Relaxed structures: KH4F5

In KH4F5, one F atom in 20 (3-fold site) was replaced by Se or Br. All runs used one cell of 40 atoms, in which the atoms and the lattice relaxed.

KH4F5 (I41/a), relaxed in PBEsol:
{"group": "I4_1/a", "origin": 2, "cell": {"a": 6.276, "c": 12.954}, "sites": [["F", "4b", 0, 0.25, 0.625], ["F", "16f", 0.195, 0.4845, 0.2755], ["H", "16f", 0.1144, 0.0922, 0.6856], ["K", "4a", 0, 0.25, 0.125]]}

KH4F5 (I41/a), relaxed in r2SCAN:
{"group": "I4_1/a", "origin": 2, "cell": {"a": 6.215, "c": 12.791}, "sites": [["F", "4b", 0, 0.25, 0.625], ["F", "16f", 0.2045, 0.0073, 0.2714], ["H", "16f", 0.1218, 0.4039, 0.6885], ["K", "4a", 0, 0.25, 0.125]]}

KH4F5 (I41/a), relaxed in B3LYP:
{"group": "I4_1/a", "origin": 2, "cell": {"a": 6.405, "c": 13.224}, "sites": [["F", "4b", 0, 0.25, 0.625], ["F", "16f", 0.1857, 0.4776, 0.2798], ["H", "16f", 0.111, 0.0855, 0.6842], ["K", "4a", 0, 0.25, 0.125]]}

KH4F5 (I41/a), relaxed in HSE06:
{"group": "I4_1/a", "origin": 2, "cell": {"a": 6.366, "c": 13.179}, "sites": [["F", "4b", 0, 0.25, 0.625], ["F", "16f", 0.1866, 0.4798, 0.2794], ["H", "16f", 0.1113, 0.0872, 0.6843], ["K", "4a", 0, 0.25, 0.125]]}

Se substituting for F (3-fold site) in KH4F5 (I41/a), 1 in 20, spin-polarized, relaxed in PBEsol (doubtful):
40
Lattice="-3.4747 3.0103 -6.7179 2.9859 -3.4505 -6.6874 -6.3641 -6.3595 -0.4377" pbc="T T T"
H -4.742 -4.124 -12.854
F -5.472 -4.776 -12.657
H -2.608 -2.747 -12.492
F -1.801 -2.368 -12.053
K -0.238 -3.442 -10.077
F -3.623 -0.389 -10.026
H -4.462 -5.771 -9.924
F -5.076 -5.136 -9.511
H -2.755 -1.28 -9.231
F -2.183 -1.898 -8.732
F -8.039 -5.125 -8.556
H -7.393 -5.666 -8.051
F 0.969 -1.941 -8.068
Se -5.734 -2.536 -8.006
F -1.268 -4.618 -7.914
H -5.992 -1.106 -7.689
H 0.522 -1.215 -7.586
H -0.813 -5.295 -7.331
F -6.489 -6.5 -7.236
H -5.422 -5.772 -6.576
F -0.275 -6.21 -6.465
K -2.95 -3.239 -6.46
F -4.697 -5.323 -6.08
H -0.996 -0.784 -5.852
F -8.195 -4.44 -5.317
F -1.624 -1.265 -5.261
F 1.372 -2.311 -4.877
H -7.521 -3.937 -4.809
F -4.552 -2.083 -4.615
F -1.955 -4.602 -4.372
H -5.374 -2.559 -4.353
H 0.746 -2.78 -4.282
K -3.62 -6.784 -4.037
H -1.201 -4.127 -3.942
F -6.553 -3.283 -3.93
H -5.983 -4.458 -3.265
F -5.562 -5.261 -2.89
H -0.786 -2.27 -2.557
F -1.251 -1.552 -2.087
K 0.014 -0.027 -0.123

Se substituting for F (3-fold site) in KH4F5 (I41/a), 1 in 20, spin-polarized, relaxed in B3LYP:
40
Lattice="-3.536 3.1001 -6.9114 3.0588 -3.5103 -6.8712 -6.4556 -6.4654 -0.4235" pbc="T T T"
H -4.882 -4.108 -13.23
F -5.607 -4.745 -13.063
H -2.635 -2.767 -12.843
F -1.805 -2.448 -12.44
K -0.234 -3.494 -10.354
F -3.68 -0.373 -10.315
H -4.481 -5.814 -10.216
F -5.078 -5.157 -9.854
H -2.809 -1.319 -9.513
F -2.263 -1.945 -9.027
F -8.08 -5.14 -8.718
H -7.463 -5.702 -8.237
Se -5.812 -2.511 -8.195
F 0.962 -2.005 -8.23
F -1.22 -4.636 -8.091
H -6.076 -1.101 -7.864
H 0.543 -1.267 -7.774
H -0.813 -5.316 -7.504
F -6.552 -6.593 -7.412
H -5.43 -5.885 -6.735
F -0.314 -6.261 -6.603
K -2.978 -3.276 -6.627
F -4.704 -5.462 -6.254
H -1.034 -0.751 -6.036
F -1.679 -1.202 -5.47
F -8.379 -4.431 -5.367
H -7.679 -3.979 -4.88
F 1.452 -2.414 -4.942
F -4.574 -2.185 -4.647
F -1.987 -4.621 -4.52
H 0.813 -2.861 -4.373
H -5.398 -2.63 -4.407
K -3.646 -6.887 -4.129
H -1.241 -4.185 -4.082
F -6.636 -3.349 -4.004
H -6.065 -4.562 -3.318
F -5.663 -5.356 -2.947
H -0.776 -2.281 -2.658
F -1.208 -1.548 -2.215
K -0.009 -0.042 -0.119

Se substituting for F (3-fold site) in KH4F5 (I41/a), 1 in 20, spin-polarized, relaxed in HSE06:
40
Lattice="-3.5128 3.08 -6.8703 3.0446 -3.4959 -6.8371 -6.4133 -6.4264 -0.4223" pbc="T T T"
H -4.838 -4.093 -13.159
F -5.56 -4.726 -12.987
H -2.614 -2.761 -12.779
F -1.791 -2.44 -12.371
K -0.221 -3.477 -10.301
F -3.659 -0.375 -10.256
H -4.427 -5.782 -10.154
F -5.012 -5.124 -9.784
H -2.792 -1.311 -9.464
F -2.245 -1.932 -8.981
F -8.034 -5.127 -8.674
H -7.415 -5.68 -8.19
F 0.959 -1.985 -8.188
F -1.217 -4.63 -8.059
Se -5.784 -2.498 -8.142
H -6.048 -1.09 -7.81
H 0.541 -1.253 -7.73
H -0.805 -5.305 -7.476
F -6.507 -6.554 -7.373
H -5.401 -5.847 -6.696
F -0.299 -6.241 -6.584
K -2.959 -3.259 -6.605
F -4.682 -5.423 -6.214
H -1.015 -0.752 -6.001
F -1.652 -1.203 -5.432
F -8.306 -4.402 -5.345
H -7.614 -3.949 -4.855
F 1.432 -2.397 -4.919
F -4.538 -2.172 -4.627
F -1.968 -4.605 -4.502
H -5.359 -2.616 -4.385
H 0.798 -2.842 -4.349
K -3.615 -6.85 -4.1
H -1.229 -4.165 -4.061
F -6.586 -3.323 -3.982
H -6.025 -4.529 -3.307
F -5.631 -5.324 -2.938
H -0.778 -2.284 -2.637
F -1.213 -1.562 -2.188
K -0.007 -0.038 -0.119
